Relaxed structures: MgHf2O5

In MgHf2O5 at 5 GPa, every Hf atom was replaced by Ti, Ge, Zr or Sn. Each began in the structure of MgHf2O5, and the atoms and the lattice relaxed at 5 GPa within its symmetry.

MgTi2O5 (Cmcm), at 5 GPa, relaxed in PBEsol (VASP):
{"group": "Cmcm", "cell": {"a": 3.706, "b": 9.623, "c": 9.869}, "sites": [["Mg", "4c", 0, 0.1982, 0.25], ["O", "4c", 0, 0.2175, 0.75], ["O", "8f", 0, 0.047, 0.1145], ["O", "8f", 0, 0.3144, 0.0619], ["Ti", "8f", 0, 0.1332, 0.5663]]}

MgGe2O5 (Cmcm), at 5 GPa, relaxed in PBEsol (VASP):
{"group": "Cmcm", "cell": {"a": 3.601, "b": 9.623, "c": 9.621}, "sites": [["Ge", "8f", 0, 0.1301, 0.5636], ["Mg", "4c", 0, 0.1955, 0.25], ["O", "4c", 0, 0.2087, 0.75], ["O", "8f", 0, 0.0499, 0.1131], ["O", "8f", 0, 0.3121, 0.0549]]}

MgZr2O5 (Cmcm), at 5 GPa, relaxed in PBEsol (VASP):
{"group": "Cmcm", "cell": {"a": 3.93, "b": 10.265, "c": 10.285}, "sites": [["Mg", "4c", 0, 0.1873, 0.25], ["O", "4c", 0, 0.2335, 0.75], ["O", "8f", 0, 0.049, 0.1151], ["O", "8f", 0, 0.3049, 0.0698], ["Zr", "8f", 0, 0.1368, 0.569]]}

MgSn2O5 (Cmcm), at 5 GPa, relaxed in PBEsol (VASP):
{"group": "Cmcm", "cell": {"a": 3.914, "b": 10.27, "c": 10.098}, "sites": [["Mg", "4c", 0, 0.1898, 0.25], ["O", "4c", 0, 0.2284, 0.75], ["O", "8f", 0, 0.0521, 0.1168], ["O", "8f", 0, 0.3053, 0.0658], ["Sn", "8f", 0, 0.135, 0.567]]}
